Relaxed structures: Mg2TeS5

In Mg2TeS5, a fraction x of the Te atoms was replaced by Se. Every composition used one cell of 16 atoms with 2 of these sites, and the atoms and the lattice relaxed.

Mg4TeSeS10 (P-1), unstable to distortion according to a learned potential, relaxed in PBEsol (VASP):
{"group": "P-1", "cell": {"a": 6.549, "b": 6.729, "c": 8.749, "alpha": 78.44, "beta": 89.3, "gamma": 61.73}, "sites": [["Mg", "2i", 0.3883, 0.2181, 0.3174], ["Mg", "2i", 0.3985, 0.2149, 0.8252], ["S", "2i", 0.015, 0.5551, 0.5982], ["S", "2i", 0.1866, 0.9963, 0.7584], ["S", "2i", 0.2178, 0.1886, 0.0712], ["S", "2i", 0.4252, 0.8017, 0.4322], ["S", "2i", 0.4264, 0.554, 0.096], ["Se", "1a", 0, 0, 0], ["Te", "1b", 0, 0, 0.5]]}

Mg2SeS5 (C2/c), unstable to distortion according to a learned potential, relaxed in PBEsol (VASP):
{"group": "C2/c", "cell": {"a": 11.822, "b": 6.439, "c": 8.651, "beta": 103.14}, "sites": [["Mg", "8f", 0.1093, 0.4976, 0.6824], ["S", "4e", 0, 0.1731, 0.25], ["S", "8f", 0.0963, 0.3127, 0.9333], ["S", "8f", 0.224, 0.2055, 0.5981], ["Se", "4a", 0, 0, 0]]}
